In2PbF4 (I4/mmm)

The starting structure is a calculated one from the Alexandria database (agm005855499).

How was it computed?
We optimised the atoms and lattice with plane-wave rVV10 in our DFT code, keeping the symmetry. We then ran the hybrid HSE06 (VASP) and the hybrid HSEsol+SOC (our DFT code) on the result.

Computing times, on virtual CPUs of a shared AMD EPYC server
Method | k-points | One run
rVV10 (our DFT code) | 6×6×6 | 16 s on 1 CPU
r2SCAN+rVV10 (our DFT code) | 6×6×6 | 19 s on 1 CPU
MS0 (VASP) | 6×6×6 | not given
HSE06 (VASP) | 3×3×3 | not given
HSEsol+SOC (our DFT code) | 3×3×3 | 1.8 min on 2 CPUs
One run is the wall time to compute the 7-atom cell from scratch, at fixed geometry with those k-points, plus any analysis of its bands, orbitals and charges, which differs between methods.

HSEsol is HSE06's screened hybrid on PBEsol in place of PBE. The geometry comes from the rVV10 functional, which tends to make lattice constants too large, by up to about 3%.

Where are the atoms?
The crystal is tetragonal (I4/mmm). Its primitive cell in JSON:
{"lattice_angstrom": [[0.0, -4.1598, 0.0], [-4.1598, 0.0, 0.0], [2.0799, -2.0799, -7.9988]], "species": ["F", "F", "F", "F", "In", "In", "Pb"], "fractional": [[0.5949, 0.9051, 0.8102], [0.4051, 0.0949, 0.1898], [0.0949, 0.4051, 0.8102], [0.9051, 0.5949, 0.1898], [0.3194, 0.6806, 0.3612], [0.6806, 0.3194, 0.6388], [0.0, 0.0, 0.0]]}

What does the calculation predict?
Property | Method and value
Band gap (eV) | rVV10 gives 1.45, HSE06 gives 1.88, HSEsol+SOC gives 1.78
Formation energy (eV/atom) | rVV10 gives −2.126
Volume per atom (Å³) | rVV10 gives 19.77
Bulk modulus (GPa) | rVV10 gives 29
Harmonic-mean electron mass (m_e) | rVV10 gives 0.332

In rVV10 the gap is indirect; the valence edge is mainly In s and F p; the conduction edge is mainly In p. LDA in the program VASP disagrees on the band gap, giving 0.57 eV. Local-orbital LDA in the program SIESTA disagrees on the band gap, giving 0.69 eV.

What is known of its stability?
At 0 K, rVV10 finds no imaginary vibration at the zone centre.